Tetragonal CsRbGeBr4 from first principles

The starting structure is a calculated one from the Alexandria database (agm005048603).

Method
r2SCAN: meta-GGA DFT (our DFT code), gave the structure
G0W0@r2SCAN: many-body GW (VASP), at the r2SCAN geometry
PBEsol: plane-wave DFT (our DFT code), relaxed for itself

Computing times, on virtual CPUs of a shared AMD EPYC server
Method | k-points | One run
r2SCAN (our DFT code) | 5×5×5 | 45 s on 1 CPU
PBEsol (our DFT code) | 5×5×5 | 23 s on 1 CPU
rMGGAC (VASP) | 5×5×5 | not given
r2SCAN+D3(BJ)-ATM (our DFT code) | 5×5×5 | 24 s on 1 CPU
HSE06 (our DFT code) | 3×3×3 | 43 s on 1 CPU
HSEsol (VASP) | 3×3×3 | not given
G0W0@r2SCAN (VASP) | 2×2×2 | not given
evGW0@r2SCAN (VASP) | 2×2×2 | not given
One run is the wall time to compute the 7-atom cell from scratch, at fixed geometry with those k-points, plus any analysis of its bands, orbitals and charges, which differs between methods.

The G0W0@r2SCAN gap is rough, as its basis and k-mesh aren't fully converged. The formation energy's elemental references include the Br2 molecule.

Structure
The crystal is tetragonal (I4mm). Its primitive cell in fractional coordinates:
a, b, c = 5.484, 5.484, 9.65 Å; α, β, γ = 106.51°, 73.49°, 90°
Ge 0.6446 0.3554 0.7107
Br 0.4784 0.5216 0.0431
Br 0.7985 0.2015 0.4031
Br 0.6457 0.8543 0.7086
Br 0.1457 0.3543 0.7086
Rb 0.2819 0.7181 0.4363
Cs 0.0002 0.9998 0.9995

Properties
Property | r2SCAN | G0W0@r2SCAN | PBEsol
Band gap (eV) | 1.38 | 2.27 | 1.05
Formation energy (eV/atom) | −1.538 | n/a | −1.424
Volume per atom (Å³) | 37.96 | n/a | 36.53
Bulk modulus (GPa) | n/a | n/a | 18
Harmonic-mean electron mass (m_e) | 0.199 | n/a | 0.171
Harmonic-mean hole mass (m_e) | 0.16 | n/a | 0.14

In r2SCAN the gap is direct; the valence edge is mainly Br p and Ge s; the conduction edge is mainly Ge p. The self-consistent evGW0@r2SCAN in the program VASP gives a band gap of 2.45 eV.

Stability
At 0 K, r2SCAN finds it unstable, with imaginary vibration at the zone centre (down to 59i cm⁻¹), though PBEsol finds no imaginary vibration at the zone centre.